Crystal record: Cd6HgS3Te4 (R3m)

The starting structure is that of CdTe (F-43m), with 1/7 of the Cd replaced by Hg and 3/7 of the Te replaced by S in one ordered arrangement.

Method
r2SCAN: meta-GGA DFT (VASP), gave the structure
HSE06: hybrid DFT (VASP), at the r2SCAN geometry
PBEsol: plane-wave DFT (VASP), relaxed for itself

Computing times, on virtual CPUs of a shared Intel Xeon server
Method | k-points | One run
r2SCAN (VASP) | 7×7×7 | 5.2 min on 16 CPUs
PBEsol (VASP) | 7×7×7 | 2.9 min on 6 CPUs
TASK (VASP) | 7×7×7 | 4.6 min on 6 CPUs
HSE06 (VASP) | 4×4×4 | 56 min on 16 CPUs
One run is the wall time to compute the 14-atom cell from scratch, at fixed geometry with those k-points, plus any analysis of its bands, orbitals and charges, which differs between methods.

Spin-orbit coupling is left out of the properties listed below, though the crystal holds Hg and Te. The formation energy's elemental references include the S8 molecule.

Properties
Method | Band gap (eV) | Formation energy (eV/atom) | Volume per atom (Å³)
r2SCAN | 0.07 | −0.560 | 30.87
HSE06 | 0.50 | n/a | n/a
PBEsol | 0.00 | −0.400 | 30.02

The r2SCAN gap is so narrow that the bands may be crossed or inverted. TASK in the program VASP disagrees on the band gap, giving 0.76 eV.

Stability
At 0 K, the machine-learned potential PET-MAD-S 1.6 finds no imaginary vibration in a supercell of 56 atoms.

Structure
data_Cd6HgS3Te4
_symmetry_space_group_name_H-M 'R3m'
_symmetry_Int_Tables_number 160
_cell_length_a 4.435
_cell_length_b 4.435
_cell_length_c 76.113
_cell_angle_alpha 90
_cell_angle_beta 90
_cell_angle_gamma 120
loop_
_atom_site_label
_atom_site_fract_x
_atom_site_fract_y
_atom_site_fract_z
S1 0 0 0.7531
S2 0 0 0.462
S3 0 0 0.6076
Cd1 0 0 0.0015
Cd2 0 0 0.7197
Cd3 0 0 0.4285
Cd4 0 0 0.1375
Cd5 0 0 0.5741
Cd6 0 0 0.2831
Te1 0 0 0.0385
Te2 0 0 0.1748
Te3 0 0 0.893
Te4 0 0 0.3204
Hg1 0 0 0.8561

Hg has 4 Te at 2.79 to 2.81 Å.